Relaxed structures from a DFT study of interstitial Zn in BAs (F-43m)

They can include metastable forms, forms that only their symmetry keeps from distorting, and reference structures, such as a clean host or a free molecule. Many lattices were held, and may come from another functional.

A supercell with the defect (32 As, 32 B and 1 Zn atoms, charge +2), relaxed in r2SCAN:
65
Lattice="0 9.573 0 -9.573 0 0 0 0 9.573" pbc="T T T"
B -7.136 2.438 0.044
B -2.421 2.418 0.025
B -4.78 4.793 0
B -0.025 4.815 0.025
B -7.155 7.152 0.025
B -2.4 7.174 0
B -4.759 9.549 0.025
B -0.044 9.529 0.044
As -3.59 1.197 1.213
As -5.957 3.616 1.223
As -1.204 3.597 1.204
As -8.376 5.983 1.213
As -3.59 5.983 1.201
As -5.976 8.37 1.204
As -1.223 8.35 1.223
As -8.376 1.197 1.314
B -2.4 0.001 2.4
B -4.78 2.393 2.4
B -0.025 2.418 2.421
B -7.18 4.793 2.4
B -2.397 4.791 2.397
B -4.783 7.176 2.397
B 0 7.174 2.4
B -7.155 9.549 2.421
As -5.967 1.197 3.59
As -1.213 1.197 3.59
As -8.376 3.606 3.59
As -3.59 3.594 3.59
As -5.979 5.983 3.59
As -1.201 5.983 3.59
As -8.376 8.361 3.59
As -3.59 8.373 3.59
B -4.78 0.001 4.78
B -7.155 2.418 4.759
B -2.4 2.393 4.78
B -4.783 4.791 4.783
B 0 4.793 4.78
B -7.18 7.174 4.78
B -2.397 7.176 4.783
B -0.025 9.549 4.759
As -8.376 1.197 5.866
As -3.59 1.197 5.967
As -5.976 3.597 5.976
As -1.223 3.616 5.957
As -8.376 5.983 5.967
As -3.59 5.983 5.979
As -5.957 8.35 5.957
As -1.204 8.37 5.976
B -0.044 2.437 7.136
B -7.136 9.529 7.136
B -4.759 2.418 7.155
B -7.155 4.815 7.155
B -2.4 4.793 7.18
B -4.78 7.174 7.18
B -0.025 7.152 7.155
B -2.421 9.549 7.155
Zn -8.376 1.196 8.377
As -5.866 1.197 8.377
As -1.314 1.197 8.377
As -3.59 3.606 8.377
As -8.376 3.707 8.377
As -5.967 5.983 8.377
As -1.213 5.983 8.377
As -8.377 8.259 8.377
As -3.59 8.361 8.377

A supercell with the defect (108 As, 108 B and 1 Zn atoms, charge +2), relaxed in r2SCAN:
217
Lattice="0 14.3596 0 -14.3596 0 0 0 0 14.3596" pbc="T T T"
B -4.792 -0.001 0.001
B -11.921 2.439 0.043
B -7.174 2.395 0.001
B -2.43 2.421 0.028
B -4.793 4.795 0.004
B -0.027 4.823 0.027
B -11.965 7.185 0.001
B -7.177 7.183 0
B -2.401 7.187 0.004
B -9.565 9.566 0.004
B -4.789 9.57 0
B -0.001 9.568 0.001
B -11.939 11.93 0.028
B -7.173 11.958 0.004
B -9.537 14.333 0.027
B -0.048 14.312 0.048
As -8.36 1.198 1.209
As -3.608 1.194 1.21
As -10.74 3.62 1.226
As -5.984 3.593 1.2
As -1.207 3.599 1.207
As -13.162 6 1.209
As -8.37 5.989 1.2
As -3.595 5.987 1.2
As -10.766 8.376 1.2
As -5.984 8.376 1.2
As -1.201 8.376 1.201
As -13.165 10.752 1.21
As -8.372 10.765 1.2
As -3.597 10.762 1.201
As -1.229 13.131 1.229
As -10.76 13.153 1.207
As -5.983 13.159 1.201
As -13.165 1.195 1.321
B -2.405 0.003 2.405
B -9.563 2.389 2.403
B -4.794 2.397 2.401
B -0.028 2.421 2.43
B -11.97 4.797 2.403
B -7.178 4.789 2.395
B -2.401 4.795 2.401
B -9.571 7.181 2.395
B -4.788 7.182 2.396
B -0.004 7.187 2.401
B -11.962 9.566 2.402
B -7.178 9.571 2.396
B -2.396 9.571 2.396
B -14.356 11.955 2.405
B -9.565 11.958 2.401
B -4.788 11.964 2.396
B -11.939 14.332 2.43
B -7.173 14.356 2.401
As -10.757 1.198 3.607
As -5.984 1.196 3.596
As -1.21 1.194 3.608
As -13.162 3.602 3.607
As -8.37 3.593 3.596
As -3.595 3.592 3.595
As -10.766 5.989 3.596
As -5.983 5.985 3.592
As -1.2 5.987 3.595
As -13.164 8.376 3.596
As -8.375 8.376 3.592
As -3.593 8.376 3.593
As -10.767 10.765 3.595
As -5.984 10.767 3.593
As -1.201 10.762 3.597
As -13.165 13.149 3.608
As -8.372 13.16 3.595
As -3.597 13.158 3.597
B -4.789 0 4.789
B -0.001 -0.001 4.792
B -11.965 2.395 4.791
B -7.177 2.394 4.789
B -2.402 2.397 4.794
B -9.57 4.789 4.787
B -4.788 4.79 4.788
B -0.004 4.795 4.793
B -11.965 7.183 4.789
B -7.179 7.181 4.787
B -2.396 7.182 4.788
B -9.57 9.571 4.788
B -4.787 9.572 4.787
B 0 9.57 4.789
B -11.962 11.958 4.794
B -7.178 11.964 4.788
B -2.396 11.964 4.788
B -9.565 14.356 4.793
As -13.163 1.196 5.983
As -8.37 1.196 5.983
As -3.596 1.196 5.984
As -10.766 3.594 5.982
As -5.983 3.592 5.983
As -1.2 3.593 5.984
As -13.163 5.989 5.983
As -8.374 5.985 5.983
As -3.592 5.985 5.983
As -10.768 8.376 5.983
As -5.983 8.376 5.983
As -1.2 8.376 5.984
As -13.164 10.763 5.984
As -8.375 10.767 5.983
As -3.593 10.767 5.984
As -10.766 13.159 5.984
As -5.984 13.16 5.984
As -1.201 13.159 5.983
B -11.965 -0.001 7.174
B -7.177 0 7.177
B -9.564 2.398 7.171
B -4.789 2.394 7.177
B -0.001 2.395 7.174
B -11.961 4.796 7.171
B -7.177 4.79 7.177
B -2.395 4.789 7.178
B -9.569 7.183 7.177
B -4.787 7.181 7.179
B 0 7.183 7.177
B -11.965 9.571 7.177
B -7.179 9.573 7.179
B -2.396 9.571 7.178
B -9.571 11.964 7.178
B -4.788 11.964 7.178
B -0.004 11.958 7.173
B -2.401 14.356 7.173
As -10.756 1.196 8.359
As -5.983 1.196 8.37
As -1.209 1.198 8.36
As -13.164 3.603 8.359
As -8.371 3.593 8.371
As -3.596 3.593 8.37
As -10.767 5.988 8.371
As -5.983 5.985 8.374
As -1.2 5.989 8.37
As -13.163 8.377 8.37
As -8.374 8.377 8.374
As -3.592 8.376 8.374
As -10.766 10.764 8.37
As -5.983 10.767 8.374
As -1.2 10.765 8.372
As -13.162 13.15 8.36
As -8.37 13.159 8.37
As -3.595 13.16 8.372
B -11.937 2.423 9.535
B -0.027 14.333 9.537
B -9.562 0.005 9.562
B -7.172 2.398 9.564
B -2.403 2.389 9.563
B -14.355 4.797 9.562
B -9.563 4.796 9.563
B -4.787 4.789 9.57
B -11.961 7.188 9.564
B -7.177 7.183 9.569
B -2.395 7.181 9.57
B -9.57 9.573 9.57
B -4.788 9.571 9.57
B -0.004 9.566 9.565
B -11.97 11.957 9.563
B -7.178 11.964 9.57
B -2.401 11.958 9.565
B -4.793 14.356 9.565
As -13.161 1.198 10.645
As -1.226 3.62 10.74
As -10.74 13.134 10.74
As -8.359 1.196 10.756
As -3.607 1.198 10.757
As -10.758 3.601 10.758
As -5.982 3.594 10.766
As -13.164 6.001 10.756
As -8.371 5.989 10.767
As -3.596 5.989 10.766
As -10.766 8.378 10.766
As -5.983 8.376 10.768
As -1.2 8.375 10.766
As -13.162 10.753 10.757
As -8.37 10.764 10.766
As -3.595 10.765 10.767
As -5.984 13.159 10.766
As -1.207 13.153 10.76
B -9.535 2.423 11.937
B -0.043 2.439 11.921
B -11.937 4.825 11.937
B -0.028 11.93 11.939
B -11.921 14.316 11.921
B -2.43 14.332 11.939
B -7.174 -0.001 11.965
B -4.791 2.395 11.965
B -7.172 4.796 11.961
B -2.403 4.797 11.97
B -9.564 7.188 11.961
B -4.789 7.183 11.965
B -0.001 7.185 11.965
B -11.965 9.568 11.965
B -7.177 9.571 11.965
B -2.402 9.566 11.962
B -9.563 11.957 11.97
B -4.794 11.958 11.962
Zn -13.164 1.196 13.164
As -10.646 1.198 13.161
As -5.983 1.196 13.163
As -1.321 1.195 13.165
As -8.359 3.603 13.164
As -3.607 3.602 13.162
As -13.161 3.714 13.161
As -10.756 6.001 13.164
As -5.983 5.989 13.163
As -1.209 6 13.162
As -13.163 8.376 13.163
As -8.37 8.377 13.163
As -3.596 8.376 13.163
As -10.757 10.753 13.162
As -5.984 10.763 13.163
As -1.21 10.752 13.165
As -13.165 13.039 13.165
As -3.608 13.149 13.165
As -8.36 13.15 13.162
B -9.562 4.797 14.355
B -2.405 11.955 14.356

A supercell with the defect (32 As, 32 B and 1 Zn atoms, charge +2), relaxed in HSE06 with r2SCAN's correction to the forces for the k-mesh:
65
Lattice="0 9.5368 0 -9.5368 0 0 0 0 9.5368" pbc="T T T"
B -7.105 2.431 0.044
B -2.411 2.41 0.023
B -0.023 4.798 0.023
B -7.127 7.126 0.023
B -4.739 9.514 0.023
B -0.045 9.491 0.045
As -3.577 1.192 1.209
As -5.934 3.603 1.221
As -1.2 3.583 1.2
As -8.345 5.96 1.209
As -3.577 5.96 1.196
As -5.954 8.337 1.2
As -1.221 8.316 1.221
As -8.346 1.191 1.312
B -2.39 0.002 2.389
B -4.761 2.385 2.39
B -0.023 2.41 2.411
B -7.152 4.776 2.39
B -2.387 4.773 2.387
B -9.535 7.147 2.389
B -4.763 7.15 2.387
B -7.127 9.514 2.411
As -5.945 1.191 3.577
As -1.209 1.192 3.577
As -8.346 3.592 3.577
As -3.577 3.579 3.577
As -5.958 5.96 3.577
As -1.196 5.96 3.577
As -8.345 8.328 3.577
As -3.577 8.341 3.577
B -7.127 2.41 4.739
B -0.023 9.513 4.739
B -4.761 0.001 4.761
B -2.39 2.385 4.761
B -9.536 4.776 4.761
B -4.764 4.773 4.764
B -7.152 7.147 4.761
B -2.387 7.15 4.763
As -8.346 1.191 5.843
As -3.577 1.191 5.945
As -1.221 3.603 5.934
As -8.346 5.959 5.945
As -5.934 8.316 5.934
As -5.955 3.582 5.954
As -3.577 5.96 5.958
As -1.2 8.337 5.954
B -4.739 2.41 7.127
B -0.044 2.431 7.105
B -7.127 4.797 7.127
B -0.023 7.126 7.127
B -7.105 9.492 7.105
B -2.411 9.514 7.127
B -2.39 4.776 7.152
B -4.761 7.147 7.152
Zn -8.345 1.192 8.345
As -5.843 1.191 8.346
As -1.312 1.191 8.346
As -3.577 3.592 8.346
As -8.346 3.694 8.346
As -5.945 5.959 8.346
As -1.209 5.96 8.345
As -8.346 8.225 8.346
As -3.577 8.328 8.345
B -4.761 4.776 9.535
B -2.39 7.147 9.535

A supercell with the defect (32 As, 32 B and 1 Zn atoms, charge +2), relaxed in PBEsol with r2SCAN's correction to the forces for the k-mesh:
65
Lattice="0 9.5552 0 -9.5552 0 0 0 0 9.5552" pbc="T T T"
B -7.123 2.432 0.041
B -2.416 2.415 0.024
B -0.024 4.807 0.024
B -7.14 7.139 0.024
B -4.749 9.531 0.024
B -0.042 9.513 0.042
As -3.584 1.194 1.211
As -5.946 3.609 1.222
As -1.203 3.59 1.203
As -8.362 5.971 1.211
As -3.584 5.971 1.199
As -1.223 8.333 1.222
As -5.966 8.353 1.203
As -8.362 1.193 1.315
B -2.394 0.001 2.394
B -4.77 2.39 2.394
B -0.024 2.415 2.416
B -7.165 4.785 2.394
B -2.392 4.783 2.391
B -4.773 7.164 2.391
B 0.001 7.161 2.394
B -7.14 9.531 2.416
As -5.957 1.194 3.584
As -1.212 1.194 3.584
As -8.362 3.599 3.584
As -3.584 3.587 3.584
As -5.969 5.971 3.584
As -1.199 5.971 3.584
As -8.362 8.344 3.584
As -3.584 8.356 3.584
B -7.14 2.415 4.748
B -0.024 9.531 4.749
B -4.77 0.001 4.77
B -2.394 2.39 4.77
B -9.554 4.785 4.77
B -4.773 4.783 4.773
B -7.165 7.161 4.77
B -2.392 7.164 4.773
As -8.361 1.194 5.853
As -1.222 3.609 5.946
As -5.946 8.334 5.946
As -3.584 1.194 5.956
As -5.965 3.59 5.965
As -8.362 5.971 5.956
As -3.584 5.971 5.969
As -1.203 8.353 5.966
B -4.748 2.415 7.14
B -0.041 2.432 7.123
B -7.14 4.807 7.14
B -0.024 7.139 7.14
B -7.123 9.514 7.123
B -2.416 9.531 7.14
B -2.394 4.785 7.165
B -4.77 7.161 7.165
Zn -8.361 1.194 8.361
As -5.853 1.194 8.361
As -1.315 1.193 8.362
As -3.584 3.599 8.361
As -8.361 3.702 8.361
As -5.957 5.971 8.361
As -1.212 5.971 8.362
As -8.362 8.24 8.362
As -3.584 8.344 8.362
B -4.77 4.785 9.554
B -2.394 7.161 9.554
